Relaxed structures from a DFT study of Pt on Si's site in SiC (F-43m)

They can include metastable forms and reference structures, such as a clean host or a free molecule. Learned potentials proposed many of the starting structures, and made any amorphous part.

A periodic cell (C36PtSi35), relaxed in r2SCAN:
72
Lattice="0 -4.3567 8.7134 8.7134 0 4.3567 -4.3567 8.7134 0" pbc="T T T"
Pt 0.003 0.001 0.002
C 1.258 1.151 1.147
C -1.095 3.257 1.089
Si 2.235 -0.014 2.191
Si 0.009 2.178 2.175
Si -2.184 4.355 2.181
Si -0.002 6.52 2.179
C 1.096 -1.084 3.257
C -1.088 1.087 3.256
C 3.289 1.096 3.286
C 1.103 3.272 3.264
C -1.095 5.438 3.268
C 3.258 5.466 3.274
C 1.058 7.615 3.265
Si 0.003 0.002 4.349
Si 0.003 4.345 4.344
Si 2.127 6.525 4.345
Si 4.354 0 4.369
Si -2.171 2.183 4.351
Si 2.186 2.181 4.358
Si 6.482 2.199 4.374
Si 4.346 4.379 4.358
Si -2.182 6.532 4.357
C 3.266 -1.094 5.446
C 1.097 1.084 5.439
C -1.068 3.258 5.423
C 3.263 3.281 5.448
C 1.076 5.426 5.441
C 5.449 5.457 5.444
C 5.415 1.103 5.46
C -3.266 5.437 5.452
C 3.106 7.574 5.507
Si -0.001 -2.182 6.536
Si 2.178 -0.005 6.534
Si 6.487 0.023 6.55
Si 0.008 2.169 6.53
Si 4.338 2.189 6.543
Si -2.127 4.364 6.514
Si 2.171 4.357 6.534
Si 0.01 6.539 6.529
Si 4.355 6.539 6.537
C 1.101 -1.111 7.627
C 5.426 -1.081 7.642
C -1.063 1.061 7.624
C 3.258 1.091 7.629
C -3.103 3.206 7.561
C 1.091 3.259 7.623
C 5.438 3.269 7.629
C -1.06 5.447 7.609
C 3.258 5.445 7.628
Si 2.235 -2.171 8.696
Si 6.525 -2.173 8.713
Si 0.013 -0.023 8.715
Si 4.356 0.014 8.72
Si -2.126 2.159 8.723
Si 2.174 2.173 8.719
Si 0.004 4.352 8.702
Si 4.352 4.356 8.722
C 5.427 -3.262 9.784
C 3.285 -1.066 9.808
C 7.62 -1.086 9.795
C 1.089 1.077 9.806
C 5.458 1.099 9.802
C -1.061 3.254 9.804
C 3.258 3.269 9.814
Si 4.359 -2.167 10.893
Si 2.188 0.005 10.89
Si 6.539 0.003 10.896
Si 4.359 2.181 10.893
Si 2.125 4.344 10.881
C 7.458 -3.206 11.926
C 5.427 -1.058 11.982

A periodic cell (C36PtSi35, atomic moments summing to 1.2 μB), relaxed in r2SCAN:
72
Lattice="0 -4.3567 8.7134 8.7134 0 4.3567 -4.3567 8.7134 0" pbc="T T T"
C 1.209 1.204 1.149
C -1.092 3.277 1.093
Si 2.205 -0.007 2.185
Si -0.003 2.201 2.182
Si -2.18 4.358 2.188
Si 0.001 6.531 2.181
C -1.088 1.091 3.248
C 1.089 -1.09 3.257
C 3.28 1.098 3.276
C 1.096 3.28 3.273
C -1.092 5.446 3.271
C 3.256 5.446 3.271
C 1.08 7.621 3.272
Si 0.002 0.009 4.341
Si 4.359 0.004 4.363
Si -2.175 2.177 4.352
Si 2.181 2.186 4.357
Si 6.501 2.218 4.37
Si -0.003 4.351 4.355
Si 4.346 4.371 4.36
Si -2.179 6.537 4.359
Si 2.142 6.504 4.351
C 3.268 -1.087 5.445
C 1.094 1.09 5.435
C -1.077 3.254 5.43
C 3.267 3.274 5.449
C 1.069 5.423 5.449
C 5.437 1.1 5.45
C -3.267 5.443 5.453
C 5.449 5.438 5.453
C 3.151 7.51 5.52
Si 0.007 -2.152 6.523
Si 2.181 0.007 6.53
Si 6.511 0.004 6.538
Si 0.004 2.169 6.532
Si 4.351 2.186 6.54
Si -2.156 4.354 6.524
Si 2.173 4.352 6.54
Si 0 6.532 6.531
Si 4.356 6.509 6.547
C 1.102 -1.086 7.619
C 5.428 -1.093 7.632
C -1.064 1.062 7.622
C 3.266 1.094 7.625
C -3.146 3.155 7.56
C 1.088 3.258 7.627
C 5.445 3.267 7.63
C -1.081 5.442 7.618
C 3.263 5.427 7.644
Pt 0.004 -4.35 8.713
Si 2.215 -2.151 8.692
Si 6.532 -2.177 8.711
Si 0.014 -0.01 8.714
Si 4.359 0.007 8.711
Si -2.145 2.139 8.726
Si 2.178 2.175 8.72
Si 4.357 4.349 8.73
Si -0.001 4.351 8.708
C 5.432 -3.263 9.793
C 3.284 -1.068 9.803
C 7.623 -1.075 9.779
C 1.09 1.084 9.807
C 5.453 1.087 9.79
C -1.081 3.257 9.802
C 3.266 3.262 9.82
Si 4.358 -2.165 10.891
Si 2.183 0.001 10.891
Si 6.539 0.002 10.888
Si 4.353 2.152 10.887
Si 2.153 4.355 10.889
C 7.511 -3.142 11.913
C 5.425 -1.059 11.98

A periodic cell (C36PtSi35, charge +2), relaxed in r2SCAN:
72
Lattice="0 -4.3567 8.7134 8.7134 0 4.3567 -4.3567 8.7134 0" pbc="T T T"
C -1.095 3.266 1.086
C 1.159 1.155 1.157
Si 2.209 -0.036 2.207
Si -0.032 2.203 2.206
Si -2.186 4.348 2.185
Si -0.006 6.516 2.17
C 1.085 -1.094 3.269
C -1.102 1.088 3.268
C 3.271 1.089 3.27
C 1.09 3.269 3.273
C -1.097 5.439 3.262
C 3.259 5.429 3.261
C 1.076 7.614 3.259
Si -0.011 4.354 4.349
Si 2.139 6.494 4.316
Si -0.003 0.003 4.351
Si 4.351 -0.01 4.357
Si 2.174 2.173 4.357
Si 6.495 2.205 4.384
Si 4.343 4.349 4.358
Si -2.175 6.531 4.352
C 3.263 -1.095 5.44
C 1.083 1.084 5.436
C 5.43 1.087 5.442
C -1.092 3.254 5.433
C 3.26 3.263 5.441
C -3.275 5.442 5.433
C 1.083 5.437 5.445
C 5.439 5.43 5.444
C 3.21 7.563 5.493
Si 0.024 -2.149 6.496
Si 2.178 0.003 6.522
Si -0.002 2.171 6.526
Si 4.34 2.179 6.535
Si 2.172 4.345 6.528
Si -2.16 4.38 6.498
Si -0.003 6.536 6.522
Si 6.498 0.027 6.556
Si 4.384 6.497 6.564
C 1.086 -1.089 7.615
C 5.432 -1.1 7.622
C -1.09 1.076 7.612
C 3.259 1.083 7.616
C -3.224 3.201 7.564
C 1.079 3.259 7.614
C 5.436 3.26 7.621
C -1.089 5.441 7.612
C 3.255 5.434 7.625
Pt -0.001 -4.348 8.709
Si 2.205 -2.154 8.678
Si 6.528 -2.184 8.707
Si -0.001 -0.007 8.711
Si 4.345 0 8.702
Si -2.155 2.137 8.741
Si 2.164 2.166 8.696
Si 6.52 2.179 8.711
Si -0.005 4.344 8.698
Si 4.353 4.345 8.708
C 5.429 -3.268 9.788
C 3.272 -1.087 9.802
C 7.609 -1.085 9.787
C 1.084 1.079 9.795
C 5.441 1.08 9.797
C -1.09 3.257 9.795
C 3.256 3.257 9.787
Si 4.351 -2.184 10.887
Si 2.166 -0.013 10.88
Si 6.526 -0.005 10.889
Si 4.311 2.136 10.852
Si 2.138 4.318 10.852
C 7.55 -3.211 11.908
C 5.431 -1.087 11.972

A periodic cell (C36PtSi35, charge -2), relaxed in r2SCAN:
72
Lattice="0 -4.3567 8.7134 8.7134 0 4.3567 -4.3567 8.7134 0" pbc="T T T"
C 1.257 1.244 1.137
C -1.09 3.291 1.09
Si 2.198 0.016 2.144
Si 0.024 2.194 2.142
Si -2.176 4.365 2.18
Si 0.004 6.541 2.178
C 1.096 -1.082 3.239
C -1.076 1.101 3.228
C 3.285 1.101 3.273
C 1.098 3.29 3.266
C -1.09 5.451 3.269
C 3.253 5.451 3.265
C 1.072 7.626 3.268
Si 0.005 0.013 4.323
Si -2.166 2.178 4.343
Si 2.185 2.193 4.343
Si 4.364 0.015 4.358
Si 6.508 2.227 4.356
Si -0.002 4.351 4.352
Si 4.346 4.387 4.352
Si -2.184 6.543 4.353
Si 2.147 6.515 4.35
C 3.272 -1.081 5.44
C 1.099 1.096 5.424
C 5.434 1.114 5.446
C -1.076 3.258 5.424
C 3.266 3.284 5.444
C 1.06 5.417 5.436
C 5.457 5.438 5.447
C -3.263 5.449 5.461
C 3.122 7.484 5.497
Si 2.183 0.012 6.525
Si 6.536 0.001 6.495
Si 0.006 2.171 6.528
Si 4.355 2.195 6.535
Si 2.175 4.366 6.533
Si 0.011 6.534 6.525
Si 4.349 6.532 6.508
Si -0.005 -2.161 6.551
Si -2.167 4.343 6.556
C 1.118 -1.077 7.613
C 5.44 -1.081 7.621
C -1.045 1.053 7.621
C 3.269 1.104 7.621
C -3.108 3.118 7.563
C 1.094 3.263 7.622
C 5.449 3.275 7.628
C 3.274 5.437 7.639
C -1.067 5.45 7.612
Pt 0.011 -4.338 8.701
Si 2.223 -2.151 8.695
Si 6.539 -2.169 8.705
Si 0.025 -0.011 8.707
Si 4.377 0.02 8.703
Si -2.14 2.146 8.712
Si 2.185 2.185 8.725
Si 0.003 4.361 8.702
Si 4.36 4.36 8.735
C 5.438 -3.259 9.783
C 7.632 -1.068 9.77
C 3.304 -1.047 9.791
C 1.096 1.089 9.805
C 5.46 1.096 9.776
C -1.065 3.258 9.795
C 3.271 3.27 9.827
Si 4.363 -2.153 10.884
Si 2.195 0.006 10.885
Si 6.544 0.01 10.884
Si 4.375 2.171 10.912
Si 2.168 4.379 10.917
C 7.473 -3.104 11.919
C 5.418 -1.037 11.977

A periodic cell (C36PtSi35, charge -2, atomic moments summing to 1.2 μB), relaxed in r2SCAN:
72
Lattice="0 -4.3567 8.7134 8.7134 0 4.3567 -4.3567 8.7134 0" pbc="T T T"
Pt 0.003 0.004 0.003
C -1.089 3.264 1.091
C 1.25 1.196 1.198
Si 2.203 0.004 2.18
Si 0.019 2.172 2.168
Si -2.179 4.355 2.174
Si -0.001 6.533 2.179
C 1.097 -1.09 3.264
C -1.083 1.093 3.259
C 3.294 1.09 3.294
C 1.099 3.285 3.274
C -1.091 5.442 3.266
C 3.256 5.462 3.272
C 1.072 7.618 3.269
Si 0.003 0.006 4.342
Si 4.368 0.003 4.371
Si -2.17 2.177 4.354
Si 2.187 2.185 4.353
Si 6.516 2.186 4.354
Si 0.005 4.35 4.352
Si 4.347 4.383 4.357
Si -2.183 6.532 4.356
Si 2.158 6.537 4.368
C 3.27 -1.094 5.447
C 1.099 1.087 5.438
C -1.069 3.263 5.419
C -3.265 5.441 5.444
C 1.067 5.425 5.444
C 5.436 1.098 5.46
C 3.265 3.28 5.451
C 5.45 5.45 5.45
C 3.113 7.519 5.559
Si -0.012 -2.188 6.539
Si 2.178 -0.006 6.535
Si 6.521 0.001 6.539
Si -0.001 2.171 6.528
Si 4.352 2.184 6.538
Si -2.163 4.347 6.529
Si 2.171 4.36 6.538
Si 0.006 6.533 6.538
Si 4.343 6.541 6.533
C -3.114 3.156 7.513
C 1.103 -1.103 7.62
C 5.422 -1.082 7.643
C -1.061 1.057 7.624
C 3.261 1.092 7.625
C 1.083 3.259 7.624
C 5.444 3.268 7.628
C -1.082 5.443 7.611
C 3.263 5.43 7.643
Si 2.201 -2.184 8.716
Si 6.525 -2.175 8.714
Si 0.013 -0.021 8.711
Si 4.358 0.007 8.72
Si -2.159 2.171 8.704
Si 2.176 2.177 8.719
Si -0.013 4.357 8.702
Si 4.351 4.351 8.727
C 5.417 -3.268 9.779
C 3.281 -1.061 9.806
C 7.626 -1.075 9.781
C 1.089 1.081 9.805
C 5.45 1.086 9.786
C -1.075 3.256 9.802
C 3.258 3.262 9.811
Si 4.356 -2.167 10.894
Si 2.189 0.007 10.897
Si 6.536 0.004 10.888
Si 4.369 2.184 10.898
Si 2.153 4.364 10.892
C 7.466 -3.158 11.873
C 5.425 -1.053 11.985

A periodic cell (C36PtSi35, charge -4), relaxed in r2SCAN:
72
Lattice="0 -4.3567 8.7134 8.7134 0 4.3567 -4.3567 8.7134 0" pbc="T T T"
Pt 0.01 0.027 0.012
C -1.08 3.281 1.1
C 1.25 1.233 1.243
Si 2.179 0.014 2.173
Si 0.023 2.169 2.167
Si -2.17 4.362 2.176
Si 2.193 4.364 2.192
Si 0.006 6.544 2.185
C 1.106 -1.087 3.282
C -1.077 1.108 3.274
C 3.301 1.09 3.3
C 1.099 3.3 3.288
C -1.082 5.45 3.272
C 3.26 5.456 3.275
C 1.084 7.626 3.275
Si 0.006 0.016 4.343
Si 4.382 0.01 4.375
Si -2.166 2.178 4.369
Si 2.19 2.192 4.351
Si 6.559 2.175 4.353
Si 0.009 4.361 4.367
Si 4.354 4.385 4.361
Si -2.179 6.539 4.364
Si 2.194 6.557 4.38
C 1.103 1.096 5.441
C -1.069 3.279 5.431
C -3.259 5.448 5.442
C 1.071 5.434 5.449
C 3.279 -1.088 5.453
C 5.451 1.101 5.463
C 3.271 3.282 5.459
C 5.452 5.445 5.461
C 3.131 7.49 5.596
Si -0.007 -2.188 6.549
Si 4.37 -2.178 6.548
Si 2.182 0.002 6.539
Si 6.562 0.001 6.529
Si -0.005 2.178 6.533
Si 4.367 2.187 6.54
Si 2.18 4.372 6.546
Si 4.349 6.553 6.534
Si -2.193 4.349 6.557
C -3.124 3.129 7.488
C 1.11 -1.085 7.62
C 5.431 -1.074 7.642
C -1.061 1.065 7.633
C 3.269 1.097 7.626
C 1.086 3.264 7.626
C 5.455 3.271 7.636
C -1.083 5.447 7.62
C 3.277 5.426 7.656
Si 2.173 -2.195 8.727
Si 6.535 -2.17 8.718
Si 0.017 -0.01 8.714
Si 4.367 0.006 8.722
Si -2.188 2.192 8.706
Si 2.183 2.184 8.721
Si -0.015 4.364 8.708
Si 4.358 4.353 8.736
C 5.421 -3.269 9.783
C 3.284 -1.057 9.806
C 7.636 -1.063 9.778
C 1.097 1.088 9.809
C 5.444 1.081 9.783
C -1.074 3.262 9.808
C 3.263 3.259 9.808
Si 4.36 -2.164 10.897
Si 6.539 0.007 10.891
Si 4.373 2.19 10.91
Si 2.187 4.376 10.908
C 7.478 -3.12 11.837
C 5.431 -1.053 11.991

A periodic cell (C36PtSi35, charge -3, atomic moments summing to 0.6 μB), relaxed in r2SCAN:
72
Lattice="0 -4.3567 8.7134 8.7134 0 4.3567 -4.3567 8.7134 0" pbc="T T T"
C -1.084 3.285 1.088
C 1.255 1.24 1.19
Si 0.027 2.184 2.149
Si 2.189 0.017 2.154
Si -2.173 4.364 2.171
Si 0.005 6.545 2.176
C -1.075 1.106 3.244
C 1.101 -1.084 3.255
C 3.294 1.097 3.283
C 1.099 3.297 3.274
C -1.087 5.452 3.264
C 3.256 5.456 3.265
C 1.08 7.627 3.266
Si 0.006 0.016 4.326
Si -2.165 2.178 4.349
Si 2.188 2.194 4.343
Si 6.534 2.202 4.345
Si 4.374 0.013 4.361
Si 0.003 4.357 4.354
Si 4.35 4.387 4.351
Si -2.182 6.542 4.352
Si 2.17 6.538 4.362
C 3.275 -1.084 5.441
C 1.101 1.096 5.427
C 5.445 1.107 5.448
C -1.073 3.269 5.422
C 3.269 3.284 5.447
C -3.261 5.45 5.444
C 1.064 5.427 5.437
C 5.454 5.443 5.449
C 3.125 7.486 5.545
Si -0.008 -2.173 6.543
Si 2.182 0.007 6.527
Si 6.549 0 6.508
Si 0 2.175 6.525
Si 4.363 2.191 6.53
Si -2.181 4.346 6.549
Si 2.177 4.371 6.534
Si 0.01 6.535 6.532
Si 4.347 6.544 6.515
C -3.116 3.122 7.516
C 1.113 -1.082 7.611
C 5.434 -1.077 7.626
C -1.053 1.06 7.621
C 3.269 1.101 7.617
C 1.09 3.264 7.618
C 5.452 3.273 7.625
C -1.077 5.448 7.611
C 3.277 5.432 7.643
Pt 0.01 -4.335 8.709
Si 2.198 -2.172 8.707
Si 6.536 -2.169 8.705
Si 0.021 -0.009 8.705
Si 4.372 0.013 8.707
Si -2.165 2.17 8.702
Si 2.185 2.185 8.716
Si -0.006 4.363 8.699
Si 4.359 4.356 8.73
C 5.429 -3.263 9.776
C 3.293 -1.05 9.794
C 7.634 -1.064 9.766
C 1.097 1.09 9.802
C 5.453 1.089 9.772
C -1.07 3.261 9.795
C 3.267 3.264 9.812
Si 4.362 -2.159 10.884
Si 2.195 0.008 10.891
Si 6.542 0.009 10.881
Si 4.375 2.181 10.904
Si 2.178 4.38 10.906
C 7.474 -3.111 11.866
C 5.424 -1.044 11.978

A periodic cell (C36PtSi35, charge -1, atomic moments summing to 1.8 μB), relaxed in r2SCAN:
72
Lattice="0 -4.3567 8.7134 8.7134 0 4.3567 -4.3567 8.7134 0" pbc="T T T"
C -1.087 3.269 1.092
C 1.213 1.206 1.207
Si 2.198 0.004 2.194
Si 0.01 2.193 2.189
Si -2.177 4.357 2.179
Si 2.183 4.362 2.185
Si 0.001 6.534 2.179
C 1.096 -1.091 3.268
C -1.086 1.096 3.259
C 3.291 1.094 3.29
C 1.097 3.289 3.284
C -1.089 5.446 3.268
C 3.26 5.453 3.271
C 1.086 7.622 3.269
Si 0.002 0.009 4.341
Si 4.37 0.003 4.367
Si -2.174 2.176 4.354
Si 2.185 2.187 4.358
Si 6.523 2.197 4.353
Si 0.001 4.356 4.359
Si 4.349 4.374 4.359
Si -2.179 6.535 4.358
Si 2.161 6.523 4.364
C 3.271 -1.09 5.446
C 1.095 1.088 5.438
C -1.074 3.26 5.426
C -3.265 5.443 5.442
C 5.449 1.095 5.453
C 3.269 3.276 5.452
C 1.069 5.43 5.453
C 5.447 5.445 5.453
C 3.153 7.511 5.561
Si -0.003 -2.165 6.517
Si 4.354 -2.181 6.539
Si 2.18 -0.001 6.532
Si 6.525 -0.001 6.547
Si 0.001 2.172 6.529
Si 4.358 2.182 6.537
Si -2.169 4.349 6.521
Si 2.173 4.357 6.542
Si 4.353 6.522 6.553
C -3.153 3.149 7.511
C 1.098 -1.094 7.618
C 5.424 -1.091 7.634
C -1.068 1.064 7.621
C 3.265 1.091 7.621
C 1.082 3.26 7.625
C 5.447 3.267 7.627
C -1.096 5.441 7.618
C 3.265 5.423 7.647
Pt 0.004 -4.351 8.715
Si 2.195 -2.167 8.716
Si 6.527 -2.178 8.711
Si 0.01 -0.013 8.712
Si 4.357 0.002 8.713
Si -2.164 2.161 8.711
Si 2.176 2.175 8.714
Si 4.355 4.347 8.727
Si -0.014 4.355 8.705
C 5.42 -3.267 9.784
C 3.28 -1.064 9.807
C 7.624 -1.071 9.774
C 1.09 1.085 9.804
C 5.447 1.078 9.781
C -1.088 3.261 9.804
C 3.261 3.257 9.806
Si 4.357 -2.168 10.893
Si 6.536 0.002 10.883
Si 4.358 2.162 10.88
Si 2.161 4.36 10.878
C 7.505 -3.151 11.862
C 5.429 -1.061 11.98

A periodic cell (C36PtSi35, charge +1, atomic moments summing to 0.6 μB), relaxed in r2SCAN:
72
Lattice="0 -4.3567 8.7134 8.7134 0 4.3567 -4.3567 8.7134 0" pbc="T T T"
C -1.094 3.264 1.091
C 1.2 1.158 1.155
Si 2.221 -0.024 2.203
Si -0.014 2.193 2.198
Si -2.187 4.353 2.187
Si 2.178 4.357 2.179
Si -0.001 6.52 2.18
C 1.091 -1.091 3.264
C -1.095 1.086 3.265
C 3.28 1.093 3.279
C 1.098 3.271 3.272
C -1.095 5.439 3.267
C 3.261 5.452 3.272
C 1.072 7.617 3.268
Si -0.001 4.351 4.349
Si 2.134 6.509 4.34
Si 0.001 0.002 4.352
Si 4.352 -0.003 4.368
Si -2.179 2.181 4.357
Si 2.18 2.178 4.362
Si 6.487 2.205 4.386
Si 4.344 4.366 4.365
Si -2.177 6.53 4.357
Pt 4.357 8.706 4.358
C 3.264 -1.095 5.446
C 1.092 1.082 5.44
C -1.073 3.257 5.427
C -3.267 5.439 5.446
C 1.078 5.433 5.449
C 5.445 5.449 5.447
C 5.424 1.094 5.457
C 3.261 3.272 5.45
C 3.145 7.566 5.521
Si 0.015 -2.165 6.516
Si 4.359 -2.175 6.532
Si 2.18 -0.001 6.532
Si 0.007 2.171 6.529
Si 4.339 2.184 6.544
Si -2.135 4.369 6.503
Si 2.17 4.351 6.536
Si 6.488 0.021 6.564
Si 4.364 6.513 6.559
C -3.146 3.201 7.549
C 1.094 -1.1 7.624
C 5.425 -1.091 7.641
C -1.071 1.069 7.62
C 3.259 1.087 7.628
C 1.086 3.26 7.625
C 5.438 3.263 7.629
C -1.076 5.444 7.615
C 3.254 5.436 7.635
Si 2.22 -2.161 8.69
Si 6.526 -2.176 8.715
Si 0.008 -0.013 8.716
Si 4.348 0.005 8.717
Si -2.136 2.147 8.73
Si 2.171 2.171 8.713
Si 0.001 4.351 8.706
Si 4.354 4.35 8.72
C 5.429 -3.262 9.796
C 3.274 -1.076 9.81
C 7.617 -1.084 9.795
C 1.088 1.08 9.805
C 5.451 1.086 9.802
C -1.075 3.256 9.804
C 3.259 3.264 9.808
Si 4.354 -2.17 10.896
Si 6.535 0 10.896
Si 4.342 2.157 10.873
Si 2.134 4.333 10.871
C 7.508 -3.199 11.923
C 5.429 -1.07 11.983

A periodic cell (C72PtSi71, atomic moments summing to 1.2 μB), relaxed in r2SCAN:
144
Lattice="-8.7134 -6.535 6.535 -8.7134 -6.535 -6.535 8.7134 -6.535 6.535" pbc="T T T"
Si -6.512 -6.542 -4.358
C -7.628 -7.624 -3.284
C -5.436 -5.441 -3.261
Si -4.362 -10.886 -2.177
Si -10.889 -8.715 -2.178
Si -6.54 -8.712 -2.184
Si -8.714 -6.536 -2.189
Si -4.356 -6.537 -2.176
C -14.145 -11.976 -1.09
C -11.975 -9.802 -1.09
C -7.625 -9.803 -1.091
C -3.295 -9.775 -1.09
C -9.796 -7.626 -1.094
C -5.459 -7.616 -1.093
C -3.271 -5.449 -1.088
Si -10.89 -10.892 0.002
Si -6.536 -10.891 -0.001
Si -2.216 -10.855 0.013
Si -8.713 -8.715 0.001
Si -4.373 -8.698 -0.001
Si 0 -8.706 -0.001
Si -6.548 -6.535 -0.001
Si -2.178 -6.535 -0.002
Si -4.374 -4.372 -0.001
Si 0.001 -4.366 -0.001
Si -2.217 -2.218 -0.013
C -11.98 -11.982 1.089
C -7.623 -11.984 1.085
C -3.281 -11.976 1.088
C 1.203 -11.867 1.143
C -9.801 -9.804 1.091
C -5.45 -9.799 1.089
C -1.096 -9.787 1.087
C -7.629 -7.625 1.093
C -3.27 -7.62 1.086
C 1.088 -7.623 1.09
C -5.46 -5.454 1.09
C -1.089 -5.449 1.09
C -3.296 -3.297 1.089
C 1.094 -3.284 1.088
C -1.208 -1.209 1.152
Si -10.892 -13.072 2.176
Si -6.534 -13.07 2.176
Si -2.203 -13.069 2.178
Si -13.065 -10.887 2.175
Si -8.713 -10.899 2.173
Si -4.364 -10.89 2.179
Si -0.006 -10.867 2.177
Si -10.887 -8.713 2.183
Si -6.537 -8.714 2.178
Si -2.182 -8.705 2.179
Si 2.183 -8.708 2.175
Si -8.713 -6.536 2.188
Si -4.356 -6.535 2.173
Si 0 -6.535 2.18
Si -2.183 -4.364 2.176
Si 2.18 -4.366 2.18
Si 0.001 -2.205 2.178
C -9.805 -16.324 3.257
C -11.982 -14.159 3.266
C -7.624 -14.158 3.263
C -3.28 -14.166 3.277
C -9.803 -11.985 3.264
C -5.445 -11.984 3.267
C -1.087 -11.984 3.251
C -11.979 -9.803 3.27
C -7.62 -9.818 3.259
C -3.265 -9.805 3.263
C 1.091 -9.79 3.274
C -9.8 -7.623 3.283
C -5.434 -7.629 3.258
C -1.09 -7.622 3.27
C 3.268 -7.623 3.268
C -3.268 -5.449 3.268
C 1.089 -5.449 3.271
C -1.092 -3.284 3.277
C 3.265 -3.267 3.264
Si -8.71 -17.403 4.356
Si -10.895 -15.243 4.358
Si -6.533 -15.241 4.353
Si -8.713 -13.072 4.353
Si -4.358 -13.072 4.361
Si -10.894 -10.901 4.354
Si -6.531 -10.9 4.359
Si -2.175 -10.896 4.352
Si 2.175 -10.892 4.355
Si -8.716 -8.74 4.356
Si -4.353 -8.721 4.357
Si 0 -8.708 4.361
Si 4.35 -8.717 4.354
Si -6.512 -6.531 4.356
Si -2.179 -6.536 4.359
Si 2.179 -6.535 4.358
Si -4.35 -4.354 4.355
Si -0.001 -4.364 4.363
C -9.916 -18.399 5.387
C -7.619 -16.322 5.444
C -9.803 -14.157 5.444
C -5.444 -14.158 5.448
C -7.624 -11.986 5.445
C -3.255 -11.991 5.444
C 1.083 -11.981 5.44
C -9.808 -9.819 5.446
C -5.418 -9.833 5.445
C -1.089 -9.804 5.443
C 3.262 -9.806 5.444
C -7.504 -7.74 5.385
C -3.268 -7.627 5.445
C 1.09 -7.623 5.448
C 5.432 -7.631 5.445
C -1.09 -5.449 5.45
C 3.267 -5.445 5.445
Si -6.498 -17.388 6.518
Si -4.34 -15.235 6.534
Si -6.535 -13.072 6.535
Si -2.166 -13.072 6.535
Si -4.341 -10.909 6.536
Si -0.001 -10.892 6.533
Si -6.498 -8.754 6.548
Si -2.178 -8.716 6.533
Si 2.177 -8.715 6.536
Pt -8.713 -6.538 6.533
Si -4.351 -6.536 6.535
Si -0.001 -6.536 6.535
Si 4.351 -6.536 6.534
C -5.419 -16.31 7.624
C -3.254 -14.153 7.626
C -5.444 -11.986 7.623
C -1.083 -11.982 7.628
C -3.263 -9.807 7.623
C 1.087 -9.804 7.624
C -5.433 -7.632 7.623
C -1.09 -7.624 7.619
C 3.266 -7.626 7.623
Si -4.357 -13.072 8.709
Si -2.175 -10.892 8.712
Si 2.173 -10.894 8.717
Si -4.35 -8.718 8.714
Si -0.001 -8.708 8.707
Si 4.351 -8.72 8.711
C -3.278 -11.976 9.794
C 1.086 -11.983 9.817
C 3.265 -9.805 9.804
Si -2.202 -13.075 10.891
